FePd (P3m1)

The starting structure is that of Rh (P6_3/mmc), with Rh replaced by equal parts of Fe and Pd in one ordered arrangement.

Method
VASP relaxed the cell in PBEsol, with PBE PAW potentials (Fe, Pd), a 450 eV cutoff, Gaussian smearing of 0.1 eV. A copy was also relaxed with the machine-learned potential PET-OMat-S.

Computing times, on virtual CPUs of a shared server
Method | k-points | One run
PBEsol (VASP) | 18×18×5 | 5 min on 1 CPU
PET-OMat-S | n/a | under 1 s on 1 CPU
One run is the wall time to compute the 4-atom cell from scratch, at fixed geometry with those k-points, plus any analysis of its bands, orbitals and charges, which differs between methods.

A machine-learned potential finds that this structure, once disturbed, distorts and gains at least 30 meV per atom. The density of states is a broadened average over interpolated bands, and can be 20% or more from the value at the Fermi level itself. The Fermi velocity is from interpolated bands, which at times puts it 10 to 20% too low. Bulk FePd was computed with parallel spins. At its relaxed geometry under PBEsol, the lower of two antiparallel starts ends within 15 meV per magnetic atom, so the true order is left open.

Structure
The crystal is trigonal, P3m1 (No. 156), with a = 2.668 Å, c = 8.602 Å. Its sites are Fe 1a (0, 0, 0.504), 1c (2/3, 1/3, 0.745); Pd 1a (0, 0, 0.988), 1b (1/3, 2/3, 0.263).

Properties
Property | Method and value
Formation energy (eV/atom) | PBEsol gives 0.054, PET-OMat-S gives 0.007
Spin moment per atom (μB) | PBEsol gives 1.56
Volume per atom (Å³) | PBEsol gives 13.26, PET-OMat-S gives 13.90
Density of states at E_F (states/eV per atom) | PBEsol gives 1.04
Mean Fermi velocity (10⁵ m/s) | PBEsol gives 2.8

It has no band gap in PBEsol, and the states at the Fermi level are mainly Fe d and Pd d.

Experiment
A sample of this composition has been made, with a cell that fits Fm-3m (Tamura et al., 2018).

Stability
At 0 K, PET-OMat-S finds it unstable, with imaginary vibration at the zone centre (down to 69i cm⁻¹). In PBEsol another structure, of space group P4/mmm, lies 88 meV/atom lower.